Relaxed structures: HfNbWC3

In HfNbWC3, one Hf atom in 4 was replaced by Sc or Ti. All runs used one cell of 24 atoms, in which the atoms and the lattice relaxed.

HfNbWC3 (P3m1), relaxed in LDA (our DFT code):
{"group": "P3m1", "cell": {"a": 3.134, "c": 7.671}, "sites": [["C", "1a", 0, 0, 0.3276], ["C", "1b", "1/3", "2/3", 0.9926], ["C", "1c", "2/3", "1/3", 0.6795], ["Hf", "1b", "1/3", "2/3", 0.5025], ["Nb", "1c", "2/3", "1/3", 0.1597], ["W", "1a", 0, 0, 0.8381]]}

HfNbWC3 (P3m1), relaxed in SG4 (VASP):
{"group": "P3m1", "cell": {"a": 3.15, "c": 7.708}, "sites": [["C", "1a", 0, 0, 0.0069], ["C", "1b", "1/3", "2/3", 0.3205], ["C", "1c", "2/3", "1/3", 0.6728], ["Hf", "1a", 0, 0, 0.4977], ["Nb", "1b", "1/3", "2/3", 0.8405], ["W", "1c", "2/3", "1/3", 0.1616]]}

HfNbWC3 (P3m1), relaxed in r2SCAN+D3(BJ)-ATM (our DFT code):
{"group": "P3m1", "cell": {"a": 3.169, "c": 7.738}, "sites": [["C", "1a", 0, 0, 0.0077], ["C", "1b", "1/3", "2/3", 0.3206], ["C", "1c", "2/3", "1/3", 0.6721], ["Hf", "1a", 0, 0, 0.4974], ["Nb", "1b", "1/3", "2/3", 0.8414], ["W", "1c", "2/3", "1/3", 0.1609]]}

Sc substituting for Hf in HfNbWC3 (P3m1), 1 in 4, relaxed in r2SCAN (our DFT code):
{"group": "P3m1", "cell": {"a": 6.35, "c": 7.758}, "sites": [["C", "1a", 0, 0, 0.0053], ["C", "1b", "1/3", "2/3", 0.3261], ["C", "1c", "2/3", "1/3", 0.6864], ["C", "3d", 0.0009, 0.5005, 0.99], ["C", "3d", 0.1667, 0.3333, 0.6761], ["C", "3d", 0.337, 0.1685, 0.3263], ["Hf", "3d", 0.5007, 0.0014, 0.505], ["Nb", "1c", "2/3", "1/3", 0.1467], ["Nb", "3d", 0.164, 0.328, 0.1626], ["Sc", "1a", 0, 0, 0.4986], ["W", "1b", "1/3", "2/3", 0.8496], ["W", "3d", 0.3045, 0.1523, 0.8358]]}

Sc substituting for Hf in HfNbWC3 (P3m1), 1 in 4, relaxed in PBEsol (VASP):
{"group": "P3m1", "cell": {"a": 6.305, "c": 7.713}, "sites": [["C", "1a", 0, 0, 0.0043], ["C", "1b", "1/3", "2/3", 0.3256], ["C", "1c", "2/3", "1/3", 0.6874], ["C", "3d", 0.0003, 0.5001, 0.9907], ["C", "3d", 0.1671, 0.3341, 0.676], ["C", "3d", 0.3369, 0.1685, 0.3263], ["Hf", "3d", 0.5006, 0.0011, 0.5041], ["Nb", "1c", "2/3", "1/3", 0.1511], ["Nb", "3d", 0.1643, 0.3286, 0.1623], ["Sc", "1a", 0, 0, 0.4996], ["W", "1b", "1/3", "2/3", 0.8445], ["W", "3d", 0.3087, 0.1543, 0.8364]]}

Sc substituting for Hf in HfNbWC3 (P3m1), 1 in 4, relaxed in LDA (our DFT code):
{"group": "P3m1", "cell": {"a": 6.266, "c": 7.668}, "sites": [["C", "1a", 0, 0, 0.0039], ["C", "1b", "1/3", "2/3", 0.3258], ["C", "1c", "2/3", "1/3", 0.6875], ["C", "3d", 0.0003, 0.5002, 0.9903], ["C", "3d", 0.1669, 0.3338, 0.6759], ["C", "3d", 0.3366, 0.1683, 0.3268], ["Hf", "3d", 0.5005, 0.0011, 0.5042], ["Nb", "1c", "2/3", "1/3", 0.1517], ["Nb", "3d", 0.1643, 0.3287, 0.1625], ["Sc", "1a", 0, 0, 0.4999], ["W", "1b", "1/3", "2/3", 0.844], ["W", "3d", 0.3089, 0.1545, 0.8361]]}

Sc substituting for Hf in HfNbWC3 (P3m1), 1 in 4, relaxed in SG4 (VASP):
{"group": "P3m1", "cell": {"a": 6.298, "c": 7.707}, "sites": [["C", "1a", 0, 0, 0.004], ["C", "1b", "1/3", "2/3", 0.3254], ["C", "1c", "2/3", "1/3", 0.6876], ["C", "3d", 0.0002, 0.5001, 0.9908], ["C", "3d", 0.167, 0.3341, 0.6762], ["C", "3d", 0.3369, 0.1684, 0.3262], ["Hf", "3d", 0.5005, 0.0011, 0.504], ["Nb", "1c", "2/3", "1/3", 0.1517], ["Nb", "3d", 0.1644, 0.3287, 0.1622], ["Sc", "1a", 0, 0, 0.4997], ["W", "1b", "1/3", "2/3", 0.844], ["W", "3d", 0.3096, 0.1548, 0.8365]]}

Sc substituting for Hf in HfNbWC3 (P3m1), 1 in 4, relaxed in r2SCAN+D3(BJ)-ATM (our DFT code):
{"group": "P3m1", "cell": {"a": 6.338, "c": 7.74}, "sites": [["C", "1a", 0, 0, 0.0054], ["C", "1b", "1/3", "2/3", 0.3261], ["C", "1c", "2/3", "1/3", 0.6863], ["C", "3d", 0.0008, 0.5004, 0.99], ["C", "3d", 0.1667, 0.3334, 0.676], ["C", "3d", 0.3369, 0.1685, 0.3264], ["Hf", "3d", 0.5007, 0.0014, 0.505], ["Nb", "1c", "2/3", "1/3", 0.147], ["Nb", "3d", 0.1641, 0.3282, 0.1624], ["Sc", "1a", 0, 0, 0.4987], ["W", "1b", "1/3", "2/3", 0.849], ["W", "3d", 0.3051, 0.1525, 0.8361]]}

Ti substituting for Hf in HfNbWC3 (P3m1), 1 in 4, relaxed in r2SCAN (our DFT code):
{"group": "P3m1", "cell": {"a": 6.321, "c": 7.734}, "sites": [["C", "1a", 0, 0, 0.0058], ["C", "1b", "1/3", "2/3", 0.326], ["C", "1c", "2/3", "1/3", 0.6859], ["C", "3d", 0.0005, 0.5002, 0.9899], ["C", "3d", 0.1638, 0.3276, 0.672], ["C", "3d", 0.3294, 0.1647, 0.3311], ["Hf", "3d", 0.5005, 0.0011, 0.5056], ["Nb", "1c", "2/3", "1/3", 0.152], ["Nb", "3d", 0.1641, 0.3281, 0.1636], ["Ti", "1a", 0, 0, 0.4952], ["W", "1b", "1/3", "2/3", 0.8481], ["W", "3d", 0.3032, 0.1516, 0.8335]]}

Ti substituting for Hf in HfNbWC3 (P3m1), 1 in 4, relaxed in PBEsol (VASP):
{"group": "P3m1", "cell": {"a": 6.277, "c": 7.687}, "sites": [["C", "1a", 0, 0, 0.0045], ["C", "1b", "1/3", "2/3", 0.3255], ["C", "1c", "2/3", "1/3", 0.6869], ["C", "3d", 0.164, 0.3279, 0.6718], ["C", "3d", 0.3294, 0.1647, 0.3311], ["C", "3d", 0.5001, 0.0002, 0.9906], ["Hf", "3d", 0.5004, 0.0008, 0.5045], ["Nb", "1c", "2/3", "1/3", 0.1559], ["Nb", "3d", 0.1643, 0.3285, 0.1631], ["Ti", "1a", 0, 0, 0.4975], ["W", "1b", "1/3", "2/3", 0.8422], ["W", "3d", 0.3081, 0.1541, 0.8347]]}

Ti substituting for Hf in HfNbWC3 (P3m1), 1 in 4, relaxed in LDA (our DFT code):
{"group": "P3m1", "cell": {"a": 6.24, "c": 7.642}, "sites": [["C", "1a", 0, 0, 0.0041], ["C", "1b", "1/3", "2/3", 0.3257], ["C", "1c", "2/3", "1/3", 0.687], ["C", "3d", 0.1639, 0.3277, 0.6717], ["C", "3d", 0.3292, 0.1646, 0.3315], ["C", "3d", 0.5, 0.0001, 0.9903], ["Hf", "3d", 0.5004, 0.0008, 0.5046], ["Nb", "1c", "2/3", "1/3", 0.1562], ["Nb", "3d", 0.1643, 0.3286, 0.1632], ["Ti", "1a", 0, 0, 0.4977], ["W", "1b", "1/3", "2/3", 0.8418], ["W", "3d", 0.3083, 0.1542, 0.8345]]}

Ti substituting for Hf in HfNbWC3 (P3m1), 1 in 4, relaxed in SG4 (VASP):
{"group": "P3m1", "cell": {"a": 6.271, "c": 7.68}, "sites": [["C", "1a", 0, 0, 0.0043], ["C", "1b", "1/3", "2/3", 0.3252], ["C", "1c", "2/3", "1/3", 0.6871], ["C", "3d", 0.1639, 0.3279, 0.672], ["C", "3d", 0.3293, 0.1647, 0.3309], ["C", "3d", 0.5001, 0.0002, 0.9908], ["Hf", "3d", 0.5004, 0.0008, 0.5044], ["Nb", "1c", "2/3", "1/3", 0.1563], ["Nb", "3d", 0.1643, 0.3286, 0.1629], ["Ti", "1a", 0, 0, 0.4977], ["W", "1b", "1/3", "2/3", 0.8415], ["W", "3d", 0.309, 0.1545, 0.835]]}

Ti substituting for Hf in HfNbWC3 (P3m1), 1 in 4, relaxed in r2SCAN+D3(BJ)-ATM (our DFT code):
{"group": "P3m1", "cell": {"a": 6.308, "c": 7.719}, "sites": [["C", "1a", 0, 0, 0.0058], ["C", "1b", "1/3", "2/3", 0.326], ["C", "1c", "2/3", "1/3", 0.686], ["C", "3d", 0.0003, 0.5002, 0.9899], ["C", "3d", 0.1638, 0.3277, 0.6719], ["C", "3d", 0.3294, 0.1647, 0.3312], ["Hf", "3d", 0.5005, 0.0011, 0.5055], ["Nb", "1c", "2/3", "1/3", 0.1526], ["Nb", "3d", 0.1641, 0.3282, 0.1635], ["Ti", "1a", 0, 0, 0.4956], ["W", "1b", "1/3", "2/3", 0.8471], ["W", "3d", 0.3038, 0.1519, 0.8337]]}
